Relaxed structures: GeSiS4

One point defect at a time was put into GeSiS4: Si vacancy; Si-on-S antisite; Si interstitial. The perfect cell has 30 atoms. Its lattice was held, and the atoms relaxed.

A neutral Si vacancy in GeSiS4 (I-4), 30-atom cell, relaxed in PBE (GPAW):
{"group": "I-4", "cell": {"a": 12.785, "c": 8.904}, "sites": [["Ge", "2c", 0, 0.5, 0.25], ["Ge", "8g", 0.0889, 0.1819, 0.7332], ["S", "8g", 0.0217, 0.3364, 0.6541], ["S", "8g", 0.0352, 0.9264, 0.8365], ["S", "8g", 0.051, 0.3574, 0.1165], ["S", "8g", 0.063, 0.8316, 0.4143], ["S", "8g", 0.2219, 0.236, 0.885], ["Si", "8g", 0.1145, 0.6898, 0.5148]]}

A neutral Si-on-S antisite in GeSiS4 (I-4), 30-atom cell, relaxed in PBE (GPAW):
30
Lattice="0 -8.9035 0 -8.0857 -4.4518 -4.0429 4.0429 -4.4518 -8.0857" pbc="T T T"
S -3.853 -12.621 -10.344
S -4.147 -7.706 -10.278
S -0.241 -12.208 -10.076
Si -2.192 -11.256 -10.092
S 0.121 -7.783 -9.877
Ge -3.95 -13.471 -8.284
S -5.892 -14.603 -8.174
Si -2.798 -9.797 -8.247
S 2.149 -5.511 -8.226
S 1.816 -10.046 -7.864
Ge -0.291 -9.053 -7.933
S -2.031 -5.688 -7.885
S -3.801 -11.774 -6.679
Si -5.866 -11.021 -6.185
Si 2.027 -11.133 -6.058
S -0.132 -7.719 -6.046
Si -1.978 -6.67 -5.957
S 0.146 -12.168 -5.934
S -3.859 -7.724 -5.846
S -5.85 -10.157 -4.244
Ge -7.99 -13.347 -4.128
S -2.005 -5.514 -4.147
S 1.938 -5.474 -3.959
Ge -0.058 -4.395 -3.982
Ge -3.985 -8.897 -3.913
S -2.07 -10.076 -3.773
S -6.115 -5.643 -3.842
S 0.488 -7.851 -2.09
S -0.172 -3.302 -2.017
Si -2.073 -2.273 -1.912

A neutral Si interstitial in GeSiS4 (I-4), 30-atom cell, relaxed in PBE (GPAW):
31
Lattice="0 -8.9035 0 -8.0857 -4.4518 -4.0429 4.0429 -4.4518 -8.0857" pbc="T T T"
S -4.097 -7.653 -10.18
S -0.246 -12.175 -10.081
Si -2.116 -11.143 -10.091
S -3.947 -12.262 -9.976
S 0.111 -7.57 -9.91
S -2.005 -10.03 -8.279
Ge 0.01 -9.01 -8.168
S 2.156 -5.469 -8.064
Ge -4.043 -13.404 -8.027
S 2.021 -10.017 -7.983
S -2.085 -5.663 -7.843
S -5.943 -9.651 -7.542
S 0.333 -12.31 -6.063
Si 2.088 -11.093 -6.11
S -0.392 -8.221 -6.104
S -4.227 -12.344 -6.046
Si -5.987 -11.08 -6.001
Si -2.051 -6.835 -6.034
S -4.021 -7.612 -5.848
Si 0.862 -5.707 -5.298
Ge -1.534 -3.424 -4.413
S 2.103 -10.092 -4.205
S -1.277 -5.936 -4.234
S -5.903 -10.154 -4.05
Ge -8 -13.279 -4.02
Ge -4.105 -8.82 -3.944
S -6.157 -5.655 -3.884
S -2.068 -9.715 -3.592
S -0.347 -3.236 -2.322
S 0.22 -7.683 -1.916
Si -2.016 -2.091 -1.808
